CaCoGa6 (P4/mmm)

This crystal was derived from CaPtGa6 (P4/mmm) by replacing Pt by Co.

How was it computed?
We optimised the atoms and lattice with plane-wave r2SCAN in VASP, keeping the symmetry. For comparison we relaxed it with the machine-learned potential MACE-MPA-0.

Computing times, on virtual CPUs of a shared AMD EPYC server
Method | k-points | One run
r2SCAN (VASP) | 9×9×5 | not given
r2SCAN (GPAW) | 9×9×5 | 1.9 min on 4 CPUs
MS-PBEl (VASP) | 9×9×5 | not given
MACE-MPA-0 | n/a | under 1 s on 1 CPU
One run is the wall time to compute the 8-atom cell from scratch, at fixed geometry with those k-points, plus any analysis of its bands, orbitals and charges, which differs between methods.

The properties listed below are for a state with no moment on Co. The density of states is a broadened average over interpolated bands, and can be 20% or more from the value at the Fermi level itself.

Where are the atoms?
data_CaCoGa6
_symmetry_space_group_name_H-M 'P4/mmm'
_symmetry_Int_Tables_number 123
_cell_length_a 4.13
_cell_length_b 4.13
_cell_length_c 8.237
_cell_angle_alpha 90
_cell_angle_beta 90
_cell_angle_gamma 90
loop_
_atom_site_label
_atom_site_fract_x
_atom_site_fract_y
_atom_site_fract_z
Ca1 0 0 0
Ga1 0.5 0.5 0.1472
Ga2 0 0.5 0.3406
Co1 0 0 0.5

What is known of its stability?
At 0 K, MACE-MPA-0 finds no imaginary vibration in a supercell of 32 atoms.

What does the calculation predict?
Property | Method and value
Formation energy (eV/atom) | r2SCAN gives −0.316, MACE-MPA-0 gives −0.323
Volume per atom (Å³) | r2SCAN gives 17.56, MACE-MPA-0 gives 18.37
Bulk modulus (GPa) | MACE-MPA-0 gives 62
Density of states at E_F (states/eV per atom) | r2SCAN gives 0.37

It has no band gap in r2SCAN, and the states at the Fermi level are mainly Co d and Ga p.